Relaxed structures: Ca4Se3

Films of Ca4Se3 were cut with (11-20) or (10-11) faces. Each has the bulk's composition, and bare surfaces. The in-plane lattice was held at the bulk's, and all atoms relaxed.

The (11-20) surface of Ca4Se3 (R-3m), 10.3 Å film, relaxed in r2SCAN (VASP):
35
Lattice="13.8205 0.0006 0 -1.2522 7.0947 0 0 0 21.2165" pbc="T T F"
Se 3.176 1.588 6.437
Se -0.626 3.547 6.39
Se 9.392 5.507 6.437
Ca 11.918 0.98 6.627
Ca 0.65 6.115 6.627
Ca 8.06 3.022 6.695
Ca 4.508 4.073 6.695
Ca 1.265 2.619 8.442
Ca 11.303 4.477 8.442
Se 0 0 8.529
Ca 5.081 0.828 8.497
Se 9.985 1.852 8.529
Se 2.584 5.243 8.529
Ca 7.488 6.267 8.497
Ca 11.913 0.927 10.608
Se 3.193 1.729 10.608
Ca 8.028 2.712 10.608
Se -0.626 3.547 10.608
Ca 4.54 4.383 10.608
Se 9.375 5.367 10.608
Ca 0.655 6.168 10.608
Se 0 0 12.687
Ca 5.081 0.828 12.72
Se 9.985 1.852 12.688
Se 2.584 5.243 12.688
Ca 7.488 6.267 12.72
Ca 1.265 2.619 12.775
Ca 11.303 4.477 12.775
Ca 8.06 3.022 14.521
Ca 4.508 4.073 14.521
Ca 11.918 0.98 14.59
Ca 0.65 6.115 14.59
Se 3.176 1.588 14.779
Se -0.626 3.547 14.827
Se 9.392 5.507 14.779

The (11-20) surface of Ca4Se3 (R-3m), 10.3 Å film, relaxed in PBEsol (VASP):
35
Lattice="13.6469 0 0 -1.2367 7.0074 0 0 0 21.2165" pbc="T T F"
Se -0.618 3.504 6.419
Se 3.158 1.583 6.47
Se 9.253 5.424 6.47
Ca 11.77 0.963 6.67
Ca 0.641 6.044 6.67
Ca 7.959 2.961 6.752
Ca 4.451 4.046 6.752
Se 0 0 8.55
Ca 5.012 0.836 8.534
Ca 1.245 2.594 8.47
Ca 11.165 4.413 8.47
Ca 7.398 6.172 8.534
Se 9.857 1.814 8.56
Se 2.553 5.194 8.56
Ca 11.772 0.908 10.608
Se 3.15 1.723 10.608
Ca 7.921 2.667 10.608
Se -0.618 3.504 10.608
Ca 4.489 4.34 10.608
Se 9.26 5.284 10.608
Ca 0.638 6.099 10.608
Se 0 0 12.667
Ca 5.012 0.836 12.683
Se 9.857 1.814 12.657
Ca 1.245 2.594 12.747
Ca 11.165 4.413 12.747
Se 2.553 5.194 12.657
Ca 7.398 6.172 12.683
Ca 11.77 0.963 14.546
Ca 7.959 2.961 14.464
Ca 4.451 4.046 14.464
Ca 0.641 6.044 14.546
Se 3.158 1.583 14.746
Se 9.253 5.424 14.746
Se -0.618 3.504 14.797
